Crystal record: Ta2SnS2Se4 (P3m1)

Ta2SnS2Se4 was modelled from Ta2WS2Se4 (P3m1) by replacing W by Sn.

VASP relaxed the cell in r2SCAN+D3(BJ), with PBE PAW potentials (S, Se, Sn_d, Ta_pv), a 450 eV cutoff, Gaussian smearing of 0.1 eV. That geometry also served for the hybrid HSE06+D3(BJ) (VASP). A copy was also relaxed with rev-vdW-DF2 (VASP).

Computing times, on virtual CPUs of a shared Intel Xeon server
Method | k-points | One run
r2SCAN+D3(BJ) (VASP) | 10×10×2 | not given
r2SCAN+D3(BJ) (GPAW) | 10×10×2 | 2.9 min on 6 CPUs
rev-vdW-DF2 (VASP) | 10×10×2 | not given
TPSS (VASP) | 10×10×2 | not given
HSE06+D3(BJ) (VASP) | 10×10×2 | not given
HSEsol (VASP) | 10×10×2 | not given
One run is the wall time to compute the 9-atom cell from scratch, at fixed geometry with those k-points, plus any analysis of its bands, orbitals and charges, which differs between methods. HSE06+D3(BJ) (VASP) takes its exact exchange from every second k-point along each axis. HSEsol (VASP) takes its exact exchange from every second k-point along each axis.

A machine-learned potential finds that this structure, once disturbed, distorts and gains at least 89 meV per atom. The formation energy's elemental references include the S8 molecule. HSE06+D3(BJ) tends to make a metal's bands too wide and its moments too large, so a GGA is often nearer to measurement. The density of states is a broadened average over interpolated bands, and can be 20% or more from the value at the Fermi level itself.

The crystal is trigonal (P3m1). Its primitive cell in JSON:
{"lattice_angstrom": [[3.4891, 0.0, 0.0], [-1.7445, 3.0216, 0.0], [0.0, 0.0, 19.6531]], "species": ["S", "S", "Se", "Se", "Se", "Se", "Ta", "Ta", "Sn"], "fractional": [[0.3333, 0.6667, 0.5679], [0.3333, 0.6667, 0.7319], [0.0, 0.0, 0.2475], [0.0, 0.0, 0.4153], [0.3333, 0.6667, 0.0863], [0.3333, 0.6667, 0.9184], [0.0, 0.0, 0.0024], [0.3333, 0.6667, 0.3316], [0.0, 0.0, 0.6499]]}

Property | r2SCAN+D3(BJ) | HSE06+D3(BJ) | rev-vdW-DF2
Formation energy (eV/atom) | −0.687 | n/a | −0.600
Volume per atom (Å³) | 23.02 | n/a | 22.98
Density of states at E_F (states/eV per atom) | 0.53 | 0.37 | 0.56

It has no band gap in r2SCAN+D3(BJ), and the states at the Fermi level are mainly Ta d. It has none in HSE06+D3(BJ) or HSEsol either. VdW-DF2 in the program VASP disagrees on the volume per atom, giving 25.84 Å³.